Computed properties of AgPd2NiSn2 (P-3m1)

AgPd2NiSn2 was modelled from AgPd2AuSn2 (P-3m1; itself made from Pd3AuSn2 by substitution) by replacing Au by Ni.

Structure relaxed by PBEsol in the program VASP. Relaxed separately: the machine-learned potential PET-OMat-S.

Computing times, on virtual CPUs of a shared server
Method | k-points | Work | Runs | Total CPU time
PBEsol (VASP) | 9×9×7 | 6 cells of 6 atoms, relaxed | 47 | 1.7 h
PET-OMat-S | n/a | 6 cells of 6 atoms, relaxed, some with phonons and elastic constants | 125 | 0.8 min
This crystal was computed as one of a series. A total includes any relaxation, mostly from another method's geometry, and further runs for band edges, spin states, other properties or references, whose cells and meshes can differ.

The properties listed below are for a state with no moment on Ni. The density of states is a broadened average over interpolated bands, and can be 20% or more from the value at the Fermi level itself.

The crystal is trigonal (P-3m1). Its primitive cell in POSCAR format:
AgPd2NiSn2
1.0
4.487 0 0
-2.2435 3.8859 0
0 0 5.5948
Pd Ag Sn Ni
2 1 2 1
Direct
0.3333 0.6667 0.7852
0.6667 0.3333 0.2148
0 0 0
0.3333 0.6667 0.2984
0.6667 0.3333 0.7016
0 0 0.5

Property | PBEsol | PET-OMat-S
Formation energy (eV/atom) | −0.306 | −0.268
Volume per atom (Å³) | 16.26 | 17.04
Bulk modulus (GPa) | n/a | 116
Density of states at E_F (states/eV per atom) | 0.39 | n/a

It has no band gap in PBEsol, and the states at the Fermi level are mainly Ni d and Pd d.

At 0 K, PET-OMat-S finds no imaginary vibration in a supercell of 48 atoms.